Crystal record: Zn7Hg2S3Te6 (Cm)

This crystal was derived from Hg3STe2 (P3m1; itself made from HgTe by substitution) by replacing 77.8% of the Hg by Zn in an ordered pattern.

VASP relaxed the cell in r2SCAN, with PBE PAW potentials (S, Zn, Te, Hg), a 450 eV cutoff, Gaussian smearing of 0.02 eV. That geometry also served for the hybrid r2SCAN0 (VASP).

Computing times, on virtual CPUs of a shared server
Method | k-points | One run
r2SCAN (VASP) | 3×3×2 | not given
r2SCAN (GPAW) | 3×3×2 | 7 min on 8 CPUs
rSCAN (VASP) | 3×3×2 | not given
r2SCAN0 (VASP) | 2×2×1 | not given
One run is the wall time to compute the 18-atom cell from scratch, at fixed geometry with those k-points, plus any analysis of its bands, orbitals and charges, which differs between methods.

Spin-orbit coupling is left out of the properties listed below, though the crystal holds Hg and Te. The formation energy's elemental references include the S8 molecule.

The crystal is monoclinic (Cm). Its primitive cell in extended XYZ format, in Å:
18
Lattice="0.0048 7.3439 -0.0071 -6.3624 3.6678 0.0071 -0.0173 -0.01 10.3378" pbc="T T T"
S -6.357 5.945 4.335
S -2.263 6.208 4.328
S -4.081 2.538 4.215
Te -0.155 7.398 7.713
Te -1.999 3.74 7.701
Te -4.272 7.176 7.72
Te -4.239 4.884 0.989
Te -6.353 8.568 0.796
Te -2.129 1.228 0.989
Zn -0.016 0.057 0.009
Zn -2.165 3.644 10.333
Zn -4.197 7.299 0.009
Zn -4.235 4.891 3.671
Zn -2.12 1.228 3.671
Zn -0.019 2.408 6.644
Zn -2.162 6.121 6.644
Hg -6.342 8.574 3.568
Hg -4.255 9.778 6.788

Property | r2SCAN | r2SCAN0
Band gap (eV) | 0.36 | 1.78
Formation energy (eV/atom) | −0.522 | n/a
Volume per atom (Å³) | 26.84 | n/a
Harmonic-mean electron mass (m_e) | 0.111 | n/a

In r2SCAN the gap is direct in this ordered cell; the valence edge is mainly Te p.

At 0 K, the machine-learned potential PET-OMat-S finds no imaginary vibration in a supercell of 72 atoms. Its r2SCAN energy of mixing from Hg3STe2 and Zn3STe2 in the P3m1 structure is +7 meV/atom.